Computed properties of K6S2Se (I4/mmm)

This crystal was modelled from Li6S2Se (I4/mmm) by replacing Li by K.

Structure relaxed by PBEsol in the program VASP. Also run on that structure: the hybrid HSE06 (VASP).

Computing times, on virtual CPUs of a shared Intel Xeon server
Method | k-points | One run
PBEsol (VASP) | 5×5×5 | 4 min on 1 CPU
r2SCAN (VASP) | 5×5×5 | 6.4 min on 1 CPU
mTASK (VASP) | 5×5×5 | 29 min on 1 CPU
DD-RSH-CAM (VASP) | 3×3×3 | 8.4 min on 4 CPUs
HSE06 (VASP) | 3×3×3 | 8.1 min on 4 CPUs
One run is the wall time to compute the 9-atom cell from scratch, at fixed geometry with those k-points, plus any analysis of its bands, orbitals and charges, which differs between methods. One run of DD-RSH-CAM (VASP) leaves out the run for its permittivity.

The formation energy's elemental references include the S8 molecule. For the thermal conductivity, force constants were fitted to randomly displaced supercells, with k-meshes of their own, for the phonons' Boltzmann equation with three-phonon, four-phonon and isotope scattering. The crystal is perfect, ordered and at its 0 K volume, and conduction and scattering by electrons are left out. With r2SCAN or PBEsol, half of about 90 measured crystals came within a fifth and nine in ten within a factor of 2, not counting the softest and most anharmonic, for which no value is given. Heat that tunnels between modes is added, by Wigner's formula. Where no program gave Born charges under r2SCAN, PBEsol's were used, which in eleven tests changed a value by up to 4%. A random alloy can conduct several times less than an ordered one, and tens of times less if its masses differ widely. A learned potential lacks long-range dipole forces, and is typically 10 to 25% from DFT.

{"space_group": "I4/mmm (No. 139)", "abc_angstrom": [5.255, 5.255, 22.331], "angles": [90, 90, 90], "sites": [["K", "4d", 0, 0.5, 0.25], ["K", "8g", 0, 0.5, 0.0866], ["S", "4e", 0, 0, 0.3316], ["Se", "2a", 0, 0, 0]]}

Band gap (eV): PBEsol gives 2.23, HSE06 gives 3.23
Formation energy (eV/atom): PBEsol gives −1.076
Volume per atom (Å³): PBEsol gives 34.25
Mean lattice thermal conductivity at 300 K (W/(m K)): PBEsol gives 2.17

In PBEsol the gap is nearly direct; the valence edge is mainly Se p and S p; the conduction edge is mainly K s and S s. mTASK in the program VASP disagrees on the band gap, giving 6.54 eV. The hybrid DD-RSH-CAM in the program VASP disagrees on the band gap, giving 4.50 eV.

At 0 K, PBEsol finds no imaginary vibration at the zone centre.